GaB2N2P (Imm2)

GaB2N2P was modelled from AlB2N2P (Cm; itself made from BN by substitution) by replacing Al by Ga.

How was it computed?
PBEsol: plane-wave DFT, gave the structure
PET-OMAD-S: machine-learned potential, relaxed for itself

Computing times, on virtual CPUs of a shared Intel Xeon (Granite Rapids) server
Method | k-points | One run
PBEsol | 14×14×14 | 3.8 min on 1 CPU
r2SCAN | 14×14×14 | 3.5 min on 1 CPU
PET-OMAD-S | n/a | under 1 s on 1 CPU
One run is the wall time to compute the 6-atom cell from scratch, at fixed geometry with those k-points, plus any analysis of its bands, orbitals and charges, which differs between methods.

A machine-learned potential finds that this structure, once disturbed, distorts and gains at least 49 meV per atom. The density of states is a broadened average over interpolated bands, and can be 20% or more from the value at the Fermi level itself. The formation energy's elemental references include orthorhombic P.

What does the calculation predict?
Property | Method and value
Formation energy (eV/atom) | PBEsol gives −0.605, PET-OMAD-S gives −0.635
Volume per atom (Å³) | PBEsol gives 14.25, PET-OMAD-S gives 13.66
Density of states at E_F (states/eV per atom) | PBEsol gives 0.12

It has no band gap in PBEsol, and the states at the Fermi level are mainly Ga p, Ga s and P p.

What is known of its stability?
At 0 K, PET-OMAD-S finds it unstable against strain.

Where are the atoms?
The crystal is orthorhombic (Imm2). Its primitive cell in fractional coordinates:
a, b, c = 2.517, 4.704, 7.696 Å; α, β, γ = 107.79°, 99.41°, 90°
B 0.3208 0.5443 0.6417
B 0.6697 0.3932 0.3395
N 0.7728 0.4962 0.5456
N 0.1227 0.3461 0.2454
Ga 0.9899 0.2133 0.9799
P 0.4565 0.6799 0.913